Computed properties of Hg2Zn5STe6 (R3m)

Hg2Zn5STe6 was derived from Cd2Zn5STe6 (R3m; itself made from ZnTe by substitution) by replacing Cd by Hg.

The geometry is from PBE (VASP, 450 eV cutoff) under symmetry constraints. Values from the machine-learned potential SevenNet-0+D3(BJ) follow a separate relaxation.

Computing times, on virtual CPUs of a shared server
Method | k-points | One run
PBE (VASP) | 6×6×6 | 3.2 min on 4 CPUs
SevenNet-0+D3(BJ) | n/a | under 1 s on 1 CPU
One run is the wall time to compute the 14-atom cell from scratch, at fixed geometry with those k-points, plus any analysis of its bands, orbitals and charges, which differs between methods.

The formation energy's elemental references include the S8 molecule.

The crystal is trigonal, R3m (No. 160, hexagonal axes), with a = 4.394 Å, c = 75.710 Å. Its sites are S 3a (0, 0, 0.7493); Zn 3a (0, 0, 0.3614), 3a (0, 0, 0.0749), 3a (0, 0, 0.7803), 3a (0, 0, 0.4941), 3a (0, 0, 0.6478); Hg 3a (0, 0, 0.2098), 3a (0, 0, 0.9299); Te 3a (0, 0, 0.0396), 3a (0, 0, 0.4589), 3a (0, 0, 0.1725), 3a (0, 0, 0.8927), 3a (0, 0, 0.6126), 3a (0, 0, 0.3261). Hg has 4 Te at 2.81 to 2.83 Å.

Method | Formation energy (eV/atom) | Volume per atom (Å³) | Bulk modulus (GPa)
PBE | −0.365 | 30.14 | n/a
SevenNet-0+D3(BJ) | −0.334 | 28.65 | 47

It has no band gap in PBE.

At 0 K, SevenNet-0+D3(BJ) finds a vibration that is very soft or unstable.